Relaxed structures: SrSbP

In SrSbP, a fraction x of the P atoms was replaced by Bi. Every composition used one cell of 12 atoms with 4 of these sites, and the atoms and the lattice relaxed.

Sr4Sb4BiP3 (I4mm), unstable to distortion according to a learned potential, relaxed in PBEsol (VASP):
{"group": "I4mm", "cell": {"a": 6.343, "c": 17.858}, "sites": [["Bi", "2a", 0, 0, 0.4156], ["P", "2a", 0, 0, 0.9111], ["P", "4b", 0, 0.5, 0.0885], ["Sb", "2a", 0, 0, 0.2577], ["Sb", "2a", 0, 0, 0.7739], ["Sb", "4b", 0, 0.5, 0.2273], ["Sr", "2a", 0, 0, 0.0772], ["Sr", "2a", 0, 0, 0.5968], ["Sr", "4b", 0, 0.5, 0.4181]]}

Sr2Sb2BiP (Imma), unstable to distortion according to a learned potential, relaxed in PBEsol (VASP):
{"group": "Imma", "cell": {"a": 6.424, "b": 6.466, "c": 18.241}, "sites": [["Bi", "4e", 0, 0.25, 0.1681], ["P", "4e", 0, 0.25, 0.6611], ["Sb", "4e", 0, 0.25, 0.0112], ["Sb", "4e", 0, 0.25, 0.5267], ["Sr", "4e", 0, 0.25, 0.3517], ["Sr", "4e", 0, 0.25, 0.827]]}

Sr4Sb4Bi3P (I4mm), unstable to distortion according to a learned potential, relaxed in PBEsol (VASP):
{"group": "I4mm", "cell": {"a": 6.534, "c": 18.732}, "sites": [["Bi", "2a", 0, 0, 0.0802], ["Bi", "4b", 0, 0.5, 0.4165], ["P", "2a", 0, 0, 0.5899], ["Sb", "2a", 0, 0, 0.2355], ["Sb", "2a", 0, 0, 0.721], ["Sb", "4b", 0, 0.5, 0.265], ["Sr", "2a", 0, 0, 0.4275], ["Sr", "2a", 0, 0, 0.8922], ["Sr", "4b", 0, 0.5, 0.0953]]}

SrSbBi (P4/nmm), relaxed in r2SCAN (VASP):
{"group": "P4/nmm", "origin": 2, "cell": {"a": 4.754, "c": 9.668}, "sites": [["Bi", "2c", 0.25, 0.25, 0.6662], ["Sb", "2c", 0.25, 0.25, 0.9617], ["Sr", "2c", 0.25, 0.25, 0.2996]]}

SrSbBi (P4/nmm), relaxed in PBEsol (VASP):
{"group": "P4/nmm", "origin": 2, "cell": {"a": 4.663, "c": 9.576}, "sites": [["Bi", "2c", 0.25, 0.25, 0.6565], ["Sb", "2c", 0.25, 0.25, 0.9565], ["Sr", "2c", 0.25, 0.25, 0.2905]]}
